Relaxed structures: BaSr2Te3

In BaSr2Te3, every Te atom was replaced by O or S. Each began in the structure of BaSr2Te3, and the atoms and the lattice relaxed within its symmetry.

BaSr2Te3 (P-3m1), relaxed in r2SCAN (our DFT code):
{"group": "P-3m1", "cell": {"a": 4.825, "c": 11.832}, "sites": [["Ba", "1a", 0, 0, 0], ["Sr", "2d", "1/3", "2/3", 0.3388], ["Te", "1b", 0, 0, 0.5], ["Te", "2d", "1/3", "2/3", 0.8219]]}

BaSr2Te3 (P-3m1), relaxed in PBEsol (our DFT code):
{"group": "P-3m1", "cell": {"a": 4.75, "c": 11.642}, "sites": [["Ba", "1a", 0, 0, 0], ["Sr", "2d", "1/3", "2/3", 0.3388], ["Te", "1b", 0, 0, 0.5], ["Te", "2d", "1/3", "2/3", 0.8221]]}

BaSr2Te3 (P-3m1), relaxed in r2SCAN+D3(BJ) (our DFT code):
{"group": "P-3m1", "cell": {"a": 4.793, "c": 11.758}, "sites": [["Ba", "1a", 0, 0, 0], ["Sr", "2d", "1/3", "2/3", 0.339], ["Te", "1b", 0, 0, 0.5], ["Te", "2d", "1/3", "2/3", 0.8217]]}

BaSr2Te3 (P-3m1), relaxed in r2SCAN-L (VASP):
{"group": "P-3m1", "cell": {"a": 4.806, "c": 11.783}, "sites": [["Ba", "1a", 0, 0, 0], ["Sr", "2d", "1/3", "2/3", 0.3387], ["Te", "1b", 0, 0, 0.5], ["Te", "2d", "1/3", "2/3", 0.8223]]}

BaSr2O3 (P-3m1), relaxed in r2SCAN (our DFT code):
{"group": "P-3m1", "cell": {"a": 3.731, "c": 9.195}, "sites": [["Ba", "1a", 0, 0, 0], ["O", "1b", 0, 0, 0.5], ["O", "2d", "1/3", "2/3", 0.8189], ["Sr", "2d", "1/3", "2/3", 0.3404]]}

BaSr2O3 (P-3m1), relaxed in r2SCAN+D3(BJ) (our DFT code):
{"group": "P-3m1", "cell": {"a": 3.716, "c": 9.161}, "sites": [["Ba", "1a", 0, 0, 0], ["O", "1b", 0, 0, 0.5], ["O", "2d", "1/3", "2/3", 0.8187], ["Sr", "2d", "1/3", "2/3", 0.3405]]}

BaSr2O3 (P-3m1), relaxed in r2SCAN-L (VASP):
{"group": "P-3m1", "cell": {"a": 3.731, "c": 9.192}, "sites": [["Ba", "1a", 0, 0, 0], ["O", "1b", 0, 0, 0.5], ["O", "2d", "1/3", "2/3", 0.8196], ["Sr", "2d", "1/3", "2/3", 0.3401]]}

BaSr2S3 (P-3m1), relaxed in r2SCAN (our DFT code):
{"group": "P-3m1", "cell": {"a": 4.359, "c": 10.71}, "sites": [["Ba", "1a", 0, 0, 0], ["S", "1b", 0, 0, 0.5], ["S", "2d", "1/3", "2/3", 0.8206], ["Sr", "2d", "1/3", "2/3", 0.3396]]}

BaSr2S3 (P-3m1), relaxed in r2SCAN+D3(BJ) (our DFT code):
{"group": "P-3m1", "cell": {"a": 4.335, "c": 10.655}, "sites": [["Ba", "1a", 0, 0, 0], ["S", "1b", 0, 0, 0.5], ["S", "2d", "1/3", "2/3", 0.8204], ["Sr", "2d", "1/3", "2/3", 0.3398]]}

BaSr2S3 (P-3m1), relaxed in r2SCAN-L (VASP):
{"group": "P-3m1", "cell": {"a": 4.34, "c": 10.661}, "sites": [["Ba", "1a", 0, 0, 0], ["S", "1b", 0, 0, 0.5], ["S", "2d", "1/3", "2/3", 0.8211], ["Sr", "2d", "1/3", "2/3", 0.3394]]}
